Relaxed structures: CdInAlO4

Shear strain was applied to CdInAlO4 between [11-20] and [0001]. The strain is the decrease of the right angle between them, in hundredths of a radian. Indices refer to the conventional cell of the ordered crystal (R3m). Only the atoms relaxed in the strained cells.

CdInAlO4 (R3m), +2.25% shear strain between [11-20] and [0001], relaxed in PBE (VASP):
7
Lattice="3.3617 0.0378 0 1.6808 0.0189 -2.9113 0.1024 9.0899 -1.9409" pbc="T T T"
O 1.765 4.049 -2.911
Al 1.756 5.906 -2.911
O 1.747 7.809 -2.911
O 3.312 0.889 -1.94
Cd 3.46 3.076 -1.941
O 3.437 5.975 -1.941
In 3.421 8.862 -1.941

CdInAlO4 (R3m), +4.5% shear strain between [11-20] and [0001], relaxed in PBE (VASP):
7
Lattice="3.3617 0.0756 0 1.6808 0.0378 -2.9113 0.2047 9.0899 -1.9409" pbc="T T T"
O 1.85 4.066 -2.912
Al 1.832 5.924 -2.912
O 1.813 7.829 -2.911
O 3.262 0.933 -1.938
Cd 3.56 3.11 -1.942
O 3.513 6.013 -1.941
In 3.479 8.901 -1.941

CdInAlO4 (R3m), +6.75% shear strain between [11-20] and [0001], relaxed in PBE (VASP):
7
Lattice="3.3617 0.1133 0 1.6808 0.0567 -2.9113 0.3071 9.0899 -1.9409" pbc="T T T"
O 1.935 4.082 -2.911
Al 1.908 5.94 -2.912
O 1.878 7.849 -2.912
O 3.212 0.979 -1.936
Cd 3.658 3.142 -1.942
O 3.589 6.05 -1.942
In 3.537 8.94 -1.942
